Relaxed structures: Li2NaAgS2

In Li2NaAgS2, one Li atom in 8 (site 2 of 2) was replaced by Mg, Zn or Cd. All runs used one cell of 24 atoms, in which the atoms and the lattice relaxed.

Mg substituting for Li (site 2 of 2) in Li2NaAgS2 (P-4m2), 1 in 8, relaxed in PBE (GPAW):
{"group": "I-4m2", "cell": {"a": 8.776, "c": 12.16}, "sites": [["Ag", "2a", 0, 0, 0], ["Ag", "2b", 0, 0, 0.5], ["Ag", "4f", 0, 0.5, 0.0045], ["Li", "2c", 0, 0.5, 0.25], ["Li", "4e", 0, 0, 0.2468], ["Li", "8g", 0.2481, 0.2481, 0], ["Mg", "2d", 0, 0.5, 0.75], ["Na", "8h", 0.2437, 0.2563, 0.25], ["S", "8i", 0, 0.2498, 0.1201], ["S", "8i", 0, 0.2554, 0.6276]]}

Zn substituting for Li (site 2 of 2) in Li2NaAgS2 (P-4m2), 1 in 8, spin-polarized, relaxed in PBE (GPAW):
{"group": "I-4m2", "cell": {"a": 8.723, "c": 12.134}, "sites": [["Ag", "2a", 0, 0, 0], ["Ag", "2b", 0, 0, 0.5], ["Ag", "4f", 0, 0.5, 0.0039], ["Li", "2d", 0, 0.5, 0.75], ["Li", "4e", 0, 0, 0.2485], ["Li", "8g", 0.2499, 0.2499, 0.5], ["Na", "8h", 0.2492, 0.2508, 0.75], ["S", "8i", 0, 0.2461, 0.377], ["S", "8i", 0, 0.2518, 0.8797], ["Zn", "2c", 0, 0.5, 0.25]]}

Cd substituting for Li (site 2 of 2) in Li2NaAgS2 (P-4m2), 1 in 8, relaxed in PBE (GPAW):
{"group": "I-4m2", "cell": {"a": 8.789, "c": 12.211}, "sites": [["Ag", "2a", 0, 0, 0], ["Ag", "2b", 0, 0, 0.5], ["Ag", "4f", 0, 0.5, 0.5012], ["Cd", "2d", 0, 0.5, 0.75], ["Li", "2c", 0, 0.5, 0.25], ["Li", "4e", 0, 0, 0.2493], ["Li", "8g", 0.249, 0.249, 0.5], ["Na", "8h", 0.2476, 0.2524, 0.25], ["S", "8i", 0, 0.2397, 0.621], ["S", "8i", 0, 0.252, 0.1195]]}
